Relaxed structures from a DFT study of Si3N4 (P63/m)

They can include metastable forms, forms that only their symmetry keeps from distorting, and reference structures, such as a clean host or a free molecule. Many lattices were held, and may come from another functional.

The perfect crystal (Si3N4), relaxed in PBEsol with the lattice free:
{"group": "P6_3/m", "cell": {"a": 7.626, "c": 2.911}, "sites": [["N", "2d", "1/3", "2/3", 0.75], ["N", "6h", 0.0295, 0.6996, 0.25], ["Si", "6h", 0.1739, 0.7675, 0.75]]}
